Relaxed structures: ZrNbAl4

In ZrNbAl4, one Zr atom in 4 was replaced by Sc, Ti or Hf. All runs used one cell of 24 atoms, in which the atoms and the lattice relaxed.

ZrNbAl4 (F-43m), relaxed in r2SCAN+SOC (our DFT code):
{"group": "F-43m", "cell": {"a": 7.364}, "sites": [["Al", "16e", 0.1252, 0.1252, 0.6252], ["Nb", "4c", 0.25, 0.25, 0.25], ["Zr", "4a", 0, 0, 0]]}

ZrNbAl4 (F-43m), relaxed in OFR2 (VASP):
{"group": "F-43m", "cell": {"a": 7.33}, "sites": [["Al", "16e", 0.1251, 0.1251, 0.6251], ["Nb", "4c", 0.25, 0.25, 0.25], ["Zr", "4a", 0, 0, 0]]}

ZrNbAl4 (F-43m), relaxed in HSE12 (our DFT code):
{"group": "F-43m", "cell": {"a": 7.342}, "sites": [["Al", "16e", 0.1253, 0.1253, 0.6253], ["Nb", "4c", 0.25, 0.25, 0.25], ["Zr", "4a", 0, 0, 0]]}

ZrNbAl4 (F-43m), relaxed in HSE06 (our DFT code):
{"group": "F-43m", "cell": {"a": 7.351}, "sites": [["Al", "16e", 0.1253, 0.1253, 0.6253], ["Nb", "4c", 0.25, 0.25, 0.25], ["Zr", "4a", 0, 0, 0]]}

Sc substituting for Zr in ZrNbAl4 (F-43m), 1 in 4, relaxed in r2SCAN (our DFT code):
{"group": "P-43m", "cell": {"a": 7.367}, "sites": [["Al", "4e", 0.3752, 0.3752, 0.6248], ["Al", "12i", 0.1254, 0.1254, 0.6248], ["Nb", "4e", 0.2525, 0.2525, 0.2525], ["Sc", "1a", 0, 0, 0], ["Zr", "3c", 0, 0.5, 0.5]]}

Sc substituting for Zr in ZrNbAl4 (F-43m), 1 in 4, relaxed in PBEsol (our DFT code):
{"group": "P-43m", "cell": {"a": 7.337}, "sites": [["Al", "4e", 0.3752, 0.3752, 0.6248], ["Al", "12i", 0.1254, 0.1254, 0.6248], ["Nb", "4e", 0.2525, 0.2525, 0.2525], ["Sc", "1a", 0, 0, 0], ["Zr", "3c", 0, 0.5, 0.5]]}

Sc substituting for Zr in ZrNbAl4 (F-43m), 1 in 4, relaxed in r2SCAN+SOC (our DFT code):
{"group": "P-43m", "cell": {"a": 7.368}, "sites": [["Al", "4e", 0.3752, 0.3752, 0.6248], ["Al", "12i", 0.1254, 0.1254, 0.6248], ["Nb", "4e", 0.2525, 0.2525, 0.2525], ["Sc", "1a", 0, 0, 0], ["Zr", "3c", 0, 0.5, 0.5]]}

Sc substituting for Zr in ZrNbAl4 (F-43m), 1 in 4, relaxed in OFR2 (VASP):
{"group": "P-43m", "cell": {"a": 7.333}, "sites": [["Al", "4e", 0.3753, 0.3753, 0.6247], ["Al", "12i", 0.1254, 0.1254, 0.6248], ["Nb", "4e", 0.2525, 0.2525, 0.2525], ["Sc", "1a", 0, 0, 0], ["Zr", "3c", 0, 0.5, 0.5]]}

Sc substituting for Zr in ZrNbAl4 (F-43m), 1 in 4, relaxed in HSE12 (our DFT code):
{"group": "P-43m", "cell": {"a": 7.347}, "sites": [["Al", "4e", 0.3752, 0.3752, 0.6248], ["Al", "12i", 0.1256, 0.1256, 0.6248], ["Nb", "4e", 0.2528, 0.2528, 0.2528], ["Sc", "1a", 0, 0, 0], ["Zr", "3c", 0, 0.5, 0.5]]}

Sc substituting for Zr in ZrNbAl4 (F-43m), 1 in 4, relaxed in HSE06 (our DFT code):
{"group": "P-43m", "cell": {"a": 7.356}, "sites": [["Al", "4e", 0.3752, 0.3752, 0.6248], ["Al", "12i", 0.1256, 0.1256, 0.6248], ["Nb", "4e", 0.2527, 0.2527, 0.2527], ["Sc", "1a", 0, 0, 0], ["Zr", "3c", 0, 0.5, 0.5]]}

Ti substituting for Zr in ZrNbAl4 (F-43m), 1 in 4, relaxed in r2SCAN (our DFT code):
{"group": "P-43m", "cell": {"a": 7.332}, "sites": [["Al", "4e", 0.3745, 0.3745, 0.6255], ["Al", "12i", 0.1241, 0.1241, 0.6271], ["Nb", "4e", 0.2479, 0.2479, 0.2479], ["Ti", "1a", 0, 0, 0], ["Zr", "3c", 0, 0.5, 0.5]]}

Ti substituting for Zr in ZrNbAl4 (F-43m), 1 in 4, relaxed in PBEsol (our DFT code):
{"group": "P-43m", "cell": {"a": 7.303}, "sites": [["Al", "4e", 0.3745, 0.3745, 0.6255], ["Al", "12i", 0.1241, 0.1241, 0.627], ["Nb", "4e", 0.2481, 0.2481, 0.2481], ["Ti", "1a", 0, 0, 0], ["Zr", "3c", 0, 0.5, 0.5]]}

Ti substituting for Zr in ZrNbAl4 (F-43m), 1 in 4, relaxed in r2SCAN+SOC (our DFT code):
{"group": "P-43m", "cell": {"a": 7.333}, "sites": [["Al", "4e", 0.3745, 0.3745, 0.6255], ["Al", "12i", 0.1241, 0.1241, 0.6271], ["Nb", "4e", 0.2479, 0.2479, 0.2479], ["Ti", "1a", 0, 0, 0], ["Zr", "3c", 0, 0.5, 0.5]]}

Ti substituting for Zr in ZrNbAl4 (F-43m), 1 in 4, relaxed in OFR2 (VASP):
{"group": "P-43m", "cell": {"a": 7.3}, "sites": [["Al", "4e", 0.3745, 0.3745, 0.6255], ["Al", "12i", 0.124, 0.124, 0.6271], ["Nb", "4e", 0.2479, 0.2479, 0.2479], ["Ti", "1a", 0, 0, 0], ["Zr", "3c", 0, 0.5, 0.5]]}

Ti substituting for Zr in ZrNbAl4 (F-43m), 1 in 4, relaxed in HSE12 (our DFT code):
{"group": "P-43m", "cell": {"a": 7.31}, "sites": [["Al", "4e", 0.3743, 0.3743, 0.6257], ["Al", "12i", 0.1242, 0.1242, 0.6273], ["Nb", "4e", 0.2473, 0.2473, 0.2473], ["Ti", "1a", 0, 0, 0], ["Zr", "3c", 0, 0.5, 0.5]]}

Ti substituting for Zr in ZrNbAl4 (F-43m), 1 in 4, relaxed in HSE06 (our DFT code):
{"group": "P-43m", "cell": {"a": 7.32}, "sites": [["Al", "4e", 0.3743, 0.3743, 0.6257], ["Al", "12i", 0.1242, 0.1242, 0.6272], ["Nb", "4e", 0.2475, 0.2475, 0.2475], ["Ti", "1a", 0, 0, 0], ["Zr", "3c", 0, 0.5, 0.5]]}

Hf substituting for Zr in ZrNbAl4 (F-43m), 1 in 4, relaxed in r2SCAN (our DFT code):
{"group": "P-43m", "cell": {"a": 7.354}, "sites": [["Al", "4e", 0.3747, 0.3747, 0.6253], ["Al", "12i", 0.1249, 0.1249, 0.6258], ["Hf", "1a", 0, 0, 0], ["Nb", "4e", 0.2491, 0.2491, 0.2491], ["Zr", "3c", 0, 0.5, 0.5]]}

Hf substituting for Zr in ZrNbAl4 (F-43m), 1 in 4, relaxed in PBEsol (our DFT code):
{"group": "P-43m", "cell": {"a": 7.325}, "sites": [["Al", "4e", 0.3748, 0.3748, 0.6252], ["Al", "12i", 0.125, 0.125, 0.6256], ["Hf", "1a", 0, 0, 0], ["Nb", "4e", 0.2492, 0.2492, 0.2492], ["Zr", "3c", 0, 0.5, 0.5]]}

Hf substituting for Zr in ZrNbAl4 (F-43m), 1 in 4, relaxed in r2SCAN+SOC (our DFT code):
{"group": "P-43m", "cell": {"a": 7.355}, "sites": [["Al", "4e", 0.3747, 0.3747, 0.6253], ["Al", "12i", 0.1249, 0.1249, 0.6259], ["Hf", "1a", 0, 0, 0], ["Nb", "4e", 0.2491, 0.2491, 0.2491], ["Zr", "3c", 0, 0.5, 0.5]]}

Hf substituting for Zr in ZrNbAl4 (F-43m), 1 in 4, relaxed in OFR2 (VASP):
{"group": "P-43m", "cell": {"a": 7.321}, "sites": [["Al", "4e", 0.3747, 0.3747, 0.6253], ["Al", "12i", 0.1249, 0.1249, 0.6258], ["Hf", "1a", 0, 0, 0], ["Nb", "4e", 0.2491, 0.2491, 0.2491], ["Zr", "3c", 0, 0.5, 0.5]]}

Hf substituting for Zr in ZrNbAl4 (F-43m), 1 in 4, relaxed in HSE12 (our DFT code):
{"group": "P-43m", "cell": {"a": 7.336}, "sites": [["Al", "4e", 0.3746, 0.3746, 0.6254], ["Al", "12i", 0.1252, 0.1252, 0.6257], ["Hf", "1a", 0, 0, 0], ["Nb", "4e", 0.2493, 0.2493, 0.2493], ["Zr", "3c", 0, 0.5, 0.5]]}

Hf substituting for Zr in ZrNbAl4 (F-43m), 1 in 4, relaxed in HSE06 (our DFT code):
{"group": "P-43m", "cell": {"a": 7.345}, "sites": [["Al", "4e", 0.3747, 0.3747, 0.6253], ["Al", "12i", 0.1251, 0.1251, 0.6256], ["Hf", "1a", 0, 0, 0], ["Nb", "4e", 0.2493, 0.2493, 0.2493], ["Zr", "3c", 0, 0.5, 0.5]]}
